Hf3Te4 (R-3m)

The starting structure is that of Pt3Te4 (R-3m), with Pt replaced by Hf.

VASP relaxed the cell in PBE+D3(BJ), with PBE PAW potentials (Te, Hf_pv), a 450 eV cutoff, Gaussian smearing of 0.1 eV. That geometry also served for r2SCAN (VASP).

Computing times, on virtual CPUs of a shared server
Method | k-points | One run
PBE+D3(BJ) (VASP) | 11×11×11 | 3.4 min on 8 CPUs
r2SCAN (VASP) | 11×11×11 | 6.1 min on 12 CPUs
One run is the wall time to compute the 7-atom cell from scratch, at fixed geometry with those k-points, plus any analysis of its bands, orbitals and charges, which differs between methods.

The density of states is a broadened average over interpolated bands, and can be 20% or more from the value at the Fermi level itself.

The crystal is trigonal (R-3m). Its primitive cell in fractional coordinates:
a, b, c = 3.742, 3.742, 15.641 Å; α, β, γ = 96.87°, 96.87°, 60°
Te 0.0646 0.0646 0.1937
Te 0.9354 0.9354 0.8063
Te 0.2066 0.2066 0.6198
Te 0.7934 0.7934 0.3802
Hf 0.3585 0.3585 0.0754
Hf 0.5 0.5 0.5
Hf 0.6415 0.6415 0.9246

Method | Formation energy (eV/atom) | Volume per atom (Å³) | Density of states at E_F (states/eV per atom)
PBE+D3(BJ) | −0.535 | 26.84 | 0.78
r2SCAN | n/a | n/a | 0.68

It has no band gap in PBE+D3(BJ), and the states at the Fermi level are mainly Hf d and Te p.